Crystal record: Al4SbAs2P (P-42m)

This crystal was built from AlAs (F-43m) by replacing 25% of the As by P in an ordered pattern, then replacing 33.3% of the As by Sb in an ordered pattern.

PBEsol: plane-wave DFT (Quantum ESPRESSO), gave the structure
G0W0@PBE: many-body GW (VASP), at the PBEsol geometry
PET-OMat-S+D3(BJ): machine-learned potential, relaxed for itself

Computing times, on virtual CPUs of a shared server
Method | k-points | One run
PBEsol (Quantum ESPRESSO) | 5×5×5 | 2.3 min on 1 CPU
r2SCAN (VASP) | 5×5×5 | not given
PBEsol0 (VASP) | 3×3×3 | not given
G0W0@PBE (VASP) | 2×2×2 | not given
PET-OMat-S+D3(BJ) | n/a | under 1 s on 1 CPU
One run is the wall time to compute the 8-atom cell from scratch, at fixed geometry with those k-points, plus any analysis of its bands, orbitals and charges, which differs between methods.

The G0W0@PBE gap is rough, as its k-mesh is coarse. The formation energy's elemental references include orthorhombic P.

The crystal is tetragonal (P-42m). Its primitive cell in extended XYZ format, in Å:
8
Lattice="5.7451 0 0 0 5.7414 0 0 0 5.7451" pbc="T T T"
Al 0.078 5.718 0.078
Al 2.794 5.718 2.794
Al 0.078 2.894 2.794
Al 2.794 2.894 0.078
P 1.436 1.435 1.436
Sb 4.309 1.435 4.309
As 1.436 4.306 4.309
As 4.309 4.306 1.436

At 0 K, PBEsol finds no imaginary vibration at the zone centre. Its PBEsol energy of mixing from Al4As3P and Al4Sb3P in the P-43m structure is +20 meV/atom.

Band gap (eV): PBEsol gives 0.54, G0W0@PBE gives 1.17
Formation energy (eV/atom): PBEsol gives −0.356, PET-OMat-S+D3(BJ) gives −0.327
Volume per atom (Å³): PBEsol gives 23.69, PET-OMat-S+D3(BJ) gives 23.58
Bulk modulus (GPa): PBEsol gives 70, PET-OMat-S+D3(BJ) gives 71

In PBEsol the gap is direct in this ordered cell; the valence edge is mainly As p and Sb p. The hybrid PBEsol0 in the program VASP disagrees on the band gap, giving 1.87 eV. r2SCAN in the program VASP disagrees on the formation energy, giving −0.521 eV/atom.